Relaxed structures: HfAl3

In HfAl3, one Al atom in 27 (site 1 of 2) was replaced by In or Pb. All runs used one cell of 36 atoms, in which the atoms and the lattice relaxed.

In substituting for Al (site 1 of 2) in HfAl3 (I4/mmm), 1 in 27, relaxed in PBE (VASP):
{"group": "I4/mmm", "cell": {"a": 11.884, "c": 8.954}, "sites": [["Al", "4d", 0, 0.5, 0.25], ["Al", "8h", 0.1655, 0.1655, 0], ["Al", "8j", 0, 0.3328, 0.5], ["Al", "16k", 0.1666, 0.3334, 0.25], ["Al", "16n", 0, 0.1689, 0.2477], ["Hf", "2a", 0, 0, 0], ["Hf", "8h", 0.1702, 0.1702, 0.5], ["Hf", "8i", 0, 0.3339, 0], ["In", "2b", 0, 0, 0.5]]}

Pb substituting for Al (site 1 of 2) in HfAl3 (I4/mmm), 1 in 27, relaxed in PBE (VASP):
{"group": "I4/mmm", "cell": {"a": 11.902, "c": 8.974}, "sites": [["Al", "4d", 0, 0.5, 0.25], ["Al", "8h", 0.1657, 0.1657, 0], ["Al", "8j", 0, 0.333, 0.5], ["Al", "16k", 0.1666, 0.3334, 0.25], ["Al", "16n", 0, 0.1707, 0.2441], ["Hf", "2a", 0, 0, 0], ["Hf", "8h", 0.1701, 0.1701, 0.5], ["Hf", "8i", 0, 0.3343, 0], ["Pb", "2b", 0, 0, 0.5]]}

Pb substituting for Al (site 1 of 2) in HfAl3 (I4/mmm), 1 in 27, relaxed in r2SCAN (VASP):
{"group": "I4/mmm", "cell": {"a": 11.818, "c": 8.916}, "sites": [["Al", "4d", 0, 0.5, 0.25], ["Al", "8h", 0.1659, 0.1659, 0], ["Al", "8j", 0, 0.3329, 0.5], ["Al", "16k", 0.1666, 0.3334, 0.25], ["Al", "16n", 0, 0.1708, 0.2438], ["Hf", "2a", 0, 0, 0], ["Hf", "8h", 0.1698, 0.1698, 0.5], ["Hf", "8i", 0, 0.3343, 0], ["Pb", "2b", 0, 0, 0.5]]}
